CoAuSb4 (P2/m)

The starting structure is that of NiSb2 (Pnnm), with Ni replaced by equal parts of Co and Au in one ordered arrangement.

Structure relaxed by PBEsol in the program VASP. Relaxed separately: the machine-learned potential SevenNet-0.

Computing times, on virtual CPUs of a shared server
Method | k-points | One run
PBEsol (VASP) | 7×9×6 | 2.8 min on 1 CPU
SevenNet-0 | n/a | under 1 s on 1 CPU
One run is the wall time to compute the 6-atom cell from scratch, at fixed geometry with those k-points, plus any analysis of its bands, orbitals and charges, which differs between methods.

The density of states is a broadened average over interpolated bands, and can be 20% or more from the value at the Fermi level itself. The properties listed below are for a state with no moment on Co.

The crystal is monoclinic (P2/m). Its primitive cell in POSCAR format:
CoAuSb4
1.0
5.3468 0 0.005
0 3.9275 0
0.006 0 6.4431
Co Sb Au
1 4 1
Direct
0 0 0
0.1926 0 0.3449
0.8074 0 0.6551
0.7316 0.5 0.1187
0.2684 0.5 0.8813
0.5 0.5 0.5

Property | Method and value
Formation energy (eV/atom) | PBEsol gives −0.161, SevenNet-0 gives −0.170
Volume per atom (Å³) | PBEsol gives 22.55, SevenNet-0 gives 23.79
Bulk modulus (GPa) | PBEsol gives 97
Density of states at E_F (states/eV per atom) | PBEsol gives 0.42
Shear modulus (GPa) | PBEsol gives 43
Highest phonon at Γ (cm⁻¹) | PBEsol gives 268, SevenNet-0 gives 203

It has no band gap in PBEsol, and the states at the Fermi level are mainly Co d and Sb p.

At 0 K, PBEsol finds no imaginary vibration at the zone centre, though SevenNet-0 finds almost no stiffness against one strain.